Orthorhombic GdLaCu2Ge4 from first principles

The starting structure is that of TmLaIr2Ge4 (Immm), with Tm replaced by Gd, and Ir replaced by Cu.

VASP relaxed the atoms and the lattice in PBE+U, with PBE PAW potentials (Cu, Ge_d, La, Gd), a 520 eV cutoff, Gaussian smearing of 0.1 eV, U = 6 eV on Gd f and 6×6×6 k-points along the computed cell's own vectors. The spins are collinear and spin–orbit coupling is left out, so no moment has an orbital part. An atom's moment is the part within a sphere round it, so the atoms' moments needn't add up to the cell's. In a test, a search of spin orders like the one below ended with antiparallel spins for three in four known antiferromagnets, and with parallel ones for seven in eight ferromagnets.

Computing times, on virtual CPUs of a shared Intel Xeon server
Method | k-points | Work | Runs | Total CPU time
PBE+U (VASP) | 6×6×6 | 1 cell of 16 atoms, relaxed | 5 | 40 h
A total includes any relaxation, mostly from another method's geometry, and further runs for band edges, spin states, other properties or references, whose cells and meshes can differ.

The PBE+U formation energy is against the pure elements, each relaxed by the same method, and has no fitted corrections. In a test on known compounds, such values lay typically 0.05 eV per atom from measured enthalpies, and over 0.18 in one case of ten. It doesn't show whether the crystal is stable against other compounds.

The crystal is orthorhombic (Immm). Its 16-atom cell in JSON:
{"lattice_angstrom": [[-4.3762, 0.0, 0.0], [0.0, 8.6436, 0.0], [2.1881, -4.3218, -8.3399]], "species": ["Cu", "Cu", "Cu", "Cu", "Ge", "Ge", "Ge", "Ge", "Ge", "Ge", "Ge", "Ge", "La", "La", "Gd", "Gd"], "fractional": [[0.3499, 0.1021, 0.6997], [0.6501, 0.8979, 0.3003], [0.3499, 0.5976, 0.6997], [0.6501, 0.4024, 0.3003], [0.8057, 0.6539, 0.6115], [0.1943, 0.3461, 0.3885], [0.1943, 0.0424, 0.3885], [0.8057, 0.9576, 0.6115], [0.5767, 0.0767, 0.1535], [0.5757, 0.5757, 0.1514], [0.4233, 0.9233, 0.8465], [0.4243, 0.4243, 0.8486], [0.0, 0.2536, 0.0], [0.0, 0.7464, 0.0], [0.2012, 0.7012, 0.4024], [0.7988, 0.2988, 0.5976]]}

Spin moments in μB, in the same order of atoms:
PBE+U: 0.00 0.00 0.00 0.00 0.00 0.00 0.00 0.00 0.00 −0.01 0.00 0.01 0.00 0.00 6.91 −6.91

Property | Method and value
Net spin moment of the 16-atom cell | PBE+U gives 0.00 μB
Formation energy | PBE+U gives −0.547 eV/atom
Volume | PBE+U gives 19.72 Å³ per atom

In PBE+U the state given has antiparallel spins that cancel, and no gap or one of under 0.1 eV. Its spins started with sizes of 7 μB on Gd. The crystal was first relaxed from a start with parallel spins, and one other pattern of signs was then tried at that geometry. That lay 2 meV per atom of Gd below the first state, so it was relaxed in its turn and is the one given. The first had parallel spins, with a net moment of 14.12 μB for this cell. So small a difference leaves the true order open. The relaxation kept the symmetry of the atoms and their starting spins. Any distortions of under 0.02 Å were then averaged out.